Relaxed structures: Sb4Te3

The amount of Se in Sb4Te3 was varied, by putting it in place of one Te atom (site 1 of 3) in cells of 56 and 14 atoms. In each cell the atoms and the lattice relaxed.

Sb4Te3 (R-3m), relaxed in rVV10 (our DFT code):
{"group": "R-3m", "cell": {"a": 4.405, "c": 84.54}, "sites": [["Sb", "6c", 0, 0, 0.0326], ["Sb", "6c", 0, 0, 0.2504], ["Sb", "6c", 0, 0, 0.3189], ["Sb", "6c", 0, 0, 0.4637], ["Te", "6c", 0, 0, 0.1065], ["Te", "6c", 0, 0, 0.1828], ["Te", "6c", 0, 0, 0.3959]]}

Sb4Te3 (R-3m), relaxed in LDA (VASP):
{"group": "R-3m", "cell": {"a": 4.282, "c": 80.751}, "sites": [["Sb", "6c", 0, 0, 0.0326], ["Sb", "6c", 0, 0, 0.251], ["Sb", "6c", 0, 0, 0.3197], ["Sb", "6c", 0, 0, 0.4635], ["Te", "6c", 0, 0, 0.1061], ["Te", "6c", 0, 0, 0.1822], ["Te", "6c", 0, 0, 0.3946]]}

Sb4Te3 (R-3m), relaxed in SCAN+rVV10 (VASP):
{"group": "R-3m", "cell": {"a": 4.318, "c": 81.6}, "sites": [["Sb", "6c", 0, 0, 0.0324], ["Sb", "6c", 0, 0, 0.2518], ["Sb", "6c", 0, 0, 0.3199], ["Sb", "6c", 0, 0, 0.4627], ["Te", "6c", 0, 0, 0.1053], ["Te", "6c", 0, 0, 0.1833], ["Te", "6c", 0, 0, 0.3938]]}

Sb4Te3 (R-3m), relaxed in HSE06+D3(BJ) (our DFT code):
{"group": "R-3m", "cell": {"a": 4.236, "c": 80.777}, "sites": [["Sb", "6c", 0, 0, 0.0323], ["Sb", "6c", 0, 0, 0.2511], ["Sb", "6c", 0, 0, 0.3197], ["Sb", "6c", 0, 0, 0.4632], ["Te", "6c", 0, 0, 0.1059], ["Te", "6c", 0, 0, 0.1828], ["Te", "6c", 0, 0, 0.3948]]}

Se substituting for Te (site 1 of 3) in Sb4Te3 (R-3m), 4.17% Se, relaxed in rVV10 (our DFT code):
{"group": "R3m", "cell": {"a": 8.791, "c": 84.522}, "sites": [["Sb", "3a", 0, 0, 0.0328], ["Sb", "3a", 0, 0, 0.2502], ["Sb", "3a", 0, 0, 0.3191], ["Sb", "3a", 0, 0, 0.4638], ["Sb", "3a", 0, 0, 0.5359], ["Sb", "3a", 0, 0, 0.6814], ["Sb", "3a", 0, 0, 0.7495], ["Sb", "3a", 0, 0, 0.9675], ["Sb", "9b", 0.0005, 0.5003, 0.0329], ["Sb", "9b", 0.0065, 0.5032, 0.7504], ["Sb", "9b", 0.1667, 0.3333, 0.8695], ["Sb", "9b", 0.1667, 0.3335, 0.3009], ["Sb", "9b", 0.1667, 0.3335, 0.6525], ["Sb", "9b", 0.1668, 0.3335, 0.5837], ["Sb", "9b", 0.1669, 0.3338, 0.0146], ["Sb", "9b", 0.1701, 0.3401, 0.7961], ["Se", "3a", 0, 0, 0.1064], ["Te", "3a", 0, 0, 0.1827], ["Te", "3a", 0, 0, 0.3974], ["Te", "3a", 0, 0, 0.6041], ["Te", "3a", 0, 0, 0.8155], ["Te", "3a", 0, 0, 0.8934], ["Te", "9b", 0.0001, 0.5, 0.1065], ["Te", "9b", 0.0016, 0.5008, 0.8169], ["Te", "9b", 0.1668, 0.3336, 0.9374], ["Te", "9b", 0.1668, 0.3336, 0.2267], ["Te", "9b", 0.1672, 0.3343, 0.5158], ["Te", "9b", 0.1674, 0.3348, 0.7295]]}

Se substituting for Te (site 1 of 3) in Sb4Te3 (R-3m), 4.17% Se, relaxed in r2SCAN+D3(BJ) (our DFT code):
{"group": "R3m", "cell": {"a": 8.574, "c": 84.402}, "sites": [["Sb", "3a", 0, 0, 0.0319], ["Sb", "3a", 0, 0, 0.2505], ["Sb", "3a", 0, 0, 0.3196], ["Sb", "3a", 0, 0, 0.4627], ["Sb", "3a", 0, 0, 0.5371], ["Sb", "3a", 0, 0, 0.6808], ["Sb", "3a", 0, 0, 0.7491], ["Sb", "3a", 0, 0, 0.9683], ["Sb", "9b", 0.0001, 0.5, 0.5373], ["Sb", "9b", 0.0005, 0.5003, 0.0321], ["Sb", "9b", 0.0067, 0.5034, 0.7502], ["Sb", "9b", 0.1667, 0.3334, 0.584], ["Sb", "9b", 0.1668, 0.3335, 0.3016], ["Sb", "9b", 0.1668, 0.3335, 0.6529], ["Sb", "9b", 0.1668, 0.3337, 0.014], ["Sb", "9b", 0.1703, 0.3405, 0.795], ["Se", "3a", 0, 0, 0.1058], ["Te", "3a", 0, 0, 0.1841], ["Te", "3a", 0, 0, 0.3976], ["Te", "3a", 0, 0, 0.6041], ["Te", "3a", 0, 0, 0.814], ["Te", "3a", 0, 0, 0.8941], ["Te", "9b", 0, 0.5, 0.1058], ["Te", "9b", 0.0016, 0.5008, 0.8156], ["Te", "9b", 0.1667, 0.3335, 0.9374], ["Te", "9b", 0.1668, 0.3336, 0.2274], ["Te", "9b", 0.1671, 0.3342, 0.5173], ["Te", "9b", 0.1675, 0.3349, 0.7294]]}

Se substituting for Te (site 1 of 3) in Sb4Te3 (R-3m), 4.17% Se, relaxed in HSE06+D3(BJ) (our DFT code):
{"group": "R3m", "cell": {"a": 8.443, "c": 80.871}, "sites": [["Sb", "3a", 0, 0, 0.0325], ["Sb", "3a", 0, 0, 0.251], ["Sb", "3a", 0, 0, 0.3199], ["Sb", "3a", 0, 0, 0.4634], ["Sb", "3a", 0, 0, 0.5363], ["Sb", "3a", 0, 0, 0.6807], ["Sb", "3a", 0, 0, 0.7488], ["Sb", "3a", 0, 0, 0.9677], ["Sb", "9b", 0.0002, 0.5001, 0.5366], ["Sb", "9b", 0.001, 0.5005, 0.0328], ["Sb", "9b", 0.0072, 0.5036, 0.7498], ["Sb", "9b", 0.1667, 0.3334, 0.5844], ["Sb", "9b", 0.1667, 0.3334, 0.6533], ["Sb", "9b", 0.1668, 0.3337, 0.3011], ["Sb", "9b", 0.1669, 0.3338, 0.0138], ["Sb", "9b", 0.1706, 0.3411, 0.7957], ["Se", "3a", 0, 0, 0.1059], ["Te", "3a", 0, 0, 0.1826], ["Te", "3a", 0, 0, 0.3964], ["Te", "3a", 0, 0, 0.6053], ["Te", "3a", 0, 0, 0.8154], ["Te", "3a", 0, 0, 0.8939], ["Te", "9b", 0.0001, 0.5, 0.106], ["Te", "9b", 0.0014, 0.5007, 0.8171], ["Te", "9b", 0.1667, 0.3333, 0.9386], ["Te", "9b", 0.1669, 0.3338, 0.2272], ["Te", "9b", 0.1673, 0.3347, 0.7282], ["Te", "9b", 0.1673, 0.3347, 0.5157]]}

Se substituting for Te (site 1 of 3) in Sb4Te3 (R-3m), 16.7% Se, relaxed in rVV10 (our DFT code):
14
Lattice="-2.1855 3.7854 0 4.3733 0.0013 0.0001 -2.1863 -1.2622 -28.0032" pbc="T T T"
Sb -0.003 -0.002 -26.695
Sb 0 2.523 -25.148
Te -2.187 1.261 -22.558
Sb 0.001 0 -20.832
Se -0.001 2.523 -19.059
Sb -2.19 1.259 -17.261
Te -0.003 -0.002 -15.547
Te 0.005 2.526 -12.76
Sb 2.192 1.265 -11.043
Te 0.003 0.002 -9.006
Sb 0.002 2.525 -7
Te 2.189 1.264 -5.268
Sb 0 0 -2.697
Sb 0.003 2.525 -1.148

Se substituting for Te (site 1 of 3) in Sb4Te3 (R-3m), 16.7% Se, relaxed in LDA (VASP):
14
Lattice="-2.1251 3.6808 0 4.2532 0.0018 -0.0015 -2.116 -1.2217 -26.6888" pbc="T T T"
Sb 0.004 0.003 -25.497
Sb 0.01 2.459 -23.952
Te -2.121 1.229 -21.593
Sb 0.008 0.005 -19.883
Se 0.007 2.458 -18.196
Sb -2.122 1.229 -16.486
Te 0.007 0.004 -14.79
Te 0.006 2.457 -12.219
Sb 2.136 1.233 -10.521
Te 0.005 0.003 -8.558
Sb 0.006 2.457 -6.624
Te 2.134 1.232 -4.909
Sb 0 0 -2.575
Sb 0.005 2.457 -1.029

Se substituting for Te (site 1 of 3) in Sb4Te3 (R-3m), 16.7% Se, relaxed in r2SCAN+D3(BJ) (our DFT code):
14
Lattice="-2.1328 3.6941 0 4.2661 0.0003 -0.0001 -2.1314 -1.2305 -28.0055" pbc="T T T"
Sb 0 0 -26.743
Sb 0.001 2.463 -25.219
Te -2.131 1.232 -22.551
Sb 0.002 0.001 -20.847
Se 0.001 2.463 -19.116
Sb -2.134 1.231 -17.36
Te 0 0 -15.674
Te 0.002 2.464 -12.639
Sb 2.135 1.233 -10.947
Te 0.001 0.001 -8.954
Sb 0 2.463 -6.986
Te 2.134 1.232 -5.276
Sb 0.001 0 -2.626
Sb 0.002 2.464 -1.1

Se substituting for Te (site 1 of 3) in Sb4Te3 (R-3m), 16.7% Se, relaxed in SCAN+rVV10 (VASP):
14
Lattice="-2.1433 3.7123 0 4.2889 0.0013 -0.0019 -2.131 -1.2304 -27.0843" pbc="T T T"
Sb 0.01 0.006 -25.913
Sb 0.014 2.483 -24.358
Te -2.134 1.243 -22.003
Sb 0.013 0.007 -20.28
Se 0.011 2.481 -18.553
Sb -2.136 1.241 -16.791
Te 0.011 0.006 -15.096
Te 0.002 2.476 -12.272
Sb 2.15 1.241 -10.571
Te 0.002 0.001 -8.59
Sb 0.003 2.477 -6.639
Te 2.15 1.241 -4.908
Sb 0.001 0 -2.593
Sb 0.006 2.478 -1.035

Se substituting for Te (site 1 of 3) in Sb4Te3 (R-3m), 16.7% Se, relaxed in HSE06+D3(BJ) (our DFT code):
14
Lattice="-2.1046 3.6453 0 4.2069 -0.0013 -0.0007 -2.0972 -1.2108 -26.7986" pbc="T T T"
Sb 0.005 0.003 -25.607
Sb 0.005 2.433 -24.086
Te -2.1 1.218 -21.67
Sb 0.004 0.002 -19.981
Se 0.006 2.434 -18.291
Sb -2.097 1.22 -16.572
Te 0.008 0.005 -14.9
Te -0.002 2.429 -12.208
Sb 2.102 1.214 -10.531
Te 0 0 -8.575
Sb -0.001 2.43 -6.644
Te 2.104 1.215 -4.951
Sb 0.001 0 -2.552
Sb 0.001 2.431 -1.028
